Monoclinic Pd2AuAg2In2 from first principles

The starting structure is a calculated one from the Alexandria database (agm004555568).

Method
Structure relaxed by r2SCAN in our DFT code. Relaxed separately: PBEsol (our DFT code) and the machine-learned potential MACE-MPA-0.

Computing times, on virtual CPUs of a shared Intel Xeon server
Method | k-points | One run
r2SCAN (our DFT code) | 11×11×6 | 2.2 min on 6 CPUs
r2SCAN (VASP) | 11×11×6 | not given
PBEsol (our DFT code) | 11×11×6 | 1.7 min on 6 CPUs
r2SCAN+D3(BJ)-ATM (our DFT code) | 11×11×6 | 82 s on 4 CPUs
HSE06 (our DFT code) | 10×10×6 | 2.2 min on 16 CPUs
HSE03 (our DFT code) | 10×10×6 | 2.2 min on 16 CPUs
MACE-MPA-0 | n/a | under 1 s on 1 CPU
One run is the wall time to compute the 7-atom cell from scratch, at fixed geometry with those k-points, plus any analysis of its bands, orbitals and charges, which differs between methods.

The density of states is a broadened average over interpolated bands, and can be 20% or more from the value at the Fermi level itself.

Structure
Monoclinic, C2/m (No. 12), with a = 9.286 Å, b = 4.160 Å, c = 6.473 Å, β = 96.2°
Pd 4i (0.139, 0, 0.423)
Ag 4i (0.427, 0, 0.293)
In 4i (0.716, 0, 0.183)
Au 2a (0, 0, 0)

Stability
At 0 K, MACE-MPA-0 finds no imaginary vibration in a supercell of 56 atoms.

Properties
Property | Method and value
Formation energy (eV/atom) | r2SCAN gives −0.264, PBEsol gives −0.246, MACE-MPA-0 gives −0.233
Volume per atom (Å³) | r2SCAN gives 17.76, PBEsol gives 17.26, MACE-MPA-0 gives 18.37
Bulk modulus (GPa) | MACE-MPA-0 gives 85
Density of states at E_F (states/eV per atom) | r2SCAN gives 0.30, PBEsol gives 0.33

It has no band gap in r2SCAN. It has none in HSE06 or HSE03 either.